Relaxed structures: MgPb3S3Se

In MgPb3S3Se, a fraction x of the S atoms was replaced by Te. Every composition used one cell of 16 atoms with 6 of these sites, and the atoms and the lattice relaxed.

MgPb3S3Se (Cm), relaxed in PBEsol (VASP):
{"group": "Cm", "cell": {"a": 13.585, "b": 4.076, "c": 7.166, "beta": 100.59}, "sites": [["Mg", "2a", 0.2442, 0, 0.7554], ["Pb", "2a", 0.0005, 0, 0.0011], ["Pb", "2a", 0.0037, 0.5, 0.5036], ["Pb", "2a", 0.2495, 0.5, 0.2447], ["S", "2a", 0.1347, 0, 0.4053], ["S", "2a", 0.1373, 0.5, 0.8543], ["S", "2a", 0.368, 0, 0.0935], ["Se", "2a", 0.3623, 0.5, 0.642]]}

MgPb3Te2SSe (P1), relaxed in PBEsol (VASP):
16
Lattice="-7.1479 2.1438 0.0243 0.0044 8.5914 -0.0009 1.3303 -4.2939 -7.3104" pbc="T T T"
Pb 1.094 0.005 -7.111
Pb 1.097 4.301 -7.112
S -0.935 -2.149 -6.277
S -0.933 2.147 -6.278
Mg -2.461 0 -5.538
Mg -2.458 4.296 -5.539
Se -4.237 2.142 -4.652
Se -4.235 6.438 -4.653
Pb -6.276 -0.004 -3.833
Pb -6.273 4.292 -3.833
Te -1.233 -0.001 -2.892
Te -1.23 4.295 -2.892
Pb -3.23 2.148 -1.763
Pb -3.228 6.443 -1.764
Te -5.32 4.294 -0.735
Te -5.317 8.59 -0.735

MgPb3Te3Se (P1), relaxed in PBEsol (VASP):
16
Lattice="-7.306 2.1965 0.027 0.0015 8.7909 -0.0004 1.356 -4.3949 -7.5184" pbc="T T T"
Pb 1.274 0 -7.42
Pb 1.274 4.396 -7.42
Te -0.886 -2.196 -6.475
Te -0.885 2.2 -6.476
Mg -2.796 -0.001 -5.535
Mg -2.795 4.395 -5.536
Se -4.409 2.196 -4.807
Se -4.408 6.592 -4.808
Pb -6.454 -0.001 -3.805
Pb -6.453 4.394 -3.805
Te -1.25 0 -2.975
Te -1.249 4.395 -2.975
Pb -3.317 2.197 -1.941
Pb -3.316 6.592 -1.941
Te -5.283 4.395 -0.767
Te -5.282 8.79 -0.768
